Relaxed structures: NaScPb2O6

In NaScPb2O6, every Pb atom was replaced by Ti or Sn. Each began in the structure of NaScPb2O6, and the atoms and the lattice relaxed within its symmetry.

NaScPb2O6 (R3), relaxed in HSE06 (VASP):
{"group": "R3", "cell": {"a": 5.572, "c": 14.724}, "sites": [["Na", "3a", 0, 0, 0.9982], ["O", "9b", 0.0206, 0.3515, 0.7875], ["O", "9b", 0.0721, 0.6998, 0.2793], ["Pb", "3a", 0, 0, 0.2178], ["Pb", "3a", 0, 0, 0.7212], ["Sc", "3a", 0, 0, 0.5114]]}

NaScPb2O6 (R3), relaxed in vdW-DF-C09 (SIESTA):
{"group": "R3", "cell": {"a": 5.645, "c": 14.789}, "sites": [["Na", "3a", 0, 0, 0.9975], ["O", "9b", 0.0132, 0.7298, 0.3892], ["O", "9b", 0.0295, 0.35, 0.5481], ["Pb", "3a", 0, 0, 0.2749], ["Pb", "3a", 0, 0, 0.7772], ["Sc", "3a", 0, 0, 0.4896]]}

NaScTi2O6 (R3), relaxed in HSE06 (VASP):
{"group": "R3", "cell": {"a": 5.242, "c": 13.727}, "sites": [["Na", "3a", 0, 0, 0.9873], ["O", "9b", 0.0023, 0.3787, 0.4547], ["O", "9b", 0.0968, 0.7505, 0.283], ["Sc", "3a", 0, 0, 0.5056], ["Ti", "3a", 0, 0, 0.2201], ["Ti", "3a", 0, 0, 0.7229]]}

NaScSn2O6 (R3), relaxed in HSE06 (VASP):
{"group": "R3", "cell": {"a": 5.421, "c": 14.188}, "sites": [["Na", "3a", 0, 0, 0.0097], ["O", "9b", 0.01, 0.3675, 0.5433], ["O", "9b", 0.0277, 0.6112, 0.0508], ["Sc", "3a", 0, 0, 0.4913], ["Sn", "3a", 0, 0, 0.2822], ["Sn", "3a", 0, 0, 0.7856]]}

NaScSn2O6 (R3), relaxed in vdW-DF-C09 (SIESTA):
{"group": "R3", "cell": {"a": 5.482, "c": 14.268}, "sites": [["Na", "3a", 0, 0, 0.9944], ["O", "9b", 0.0295, 0.3505, 0.7883], ["O", "9b", 0.0745, 0.7065, 0.2812], ["Sc", "3a", 0, 0, 0.5082], ["Sn", "3a", 0, 0, 0.2177], ["Sn", "3a", 0, 0, 0.7202]]}

NaScTi2O6 (R3), held on the lattice of NaScPb2O6, relaxed in PBEsol (VASP):
{"group": "R3", "cell": {"a": 5.598, "c": 14.75}, "sites": [["Na", "3a", 0, 0, 0.9882], ["O", "9b", 0.0226, 0.3088, 0.7874], ["O", "9b", 0.1034, 0.7646, 0.2744], ["Sc", "3a", 0, 0, 0.5161], ["Ti", "3a", 0, 0, 0.2238], ["Ti", "3a", 0, 0, 0.7353]]}

NaScTi2O6 (R3), held on the lattice of NaScPb2O6, relaxed in HSE06 (VASP):
{"group": "R3", "cell": {"a": 5.572, "c": 14.725}, "sites": [["Na", "3a", 0, 0, 0.0105], ["O", "9b", 0.0045, 0.5703, 0.0588], ["O", "9b", 0.0476, 0.3581, 0.8798], ["Sc", "3a", 0, 0, 0.4846], ["Ti", "3a", 0, 0, 0.2648], ["Ti", "3a", 0, 0, 0.7754]]}
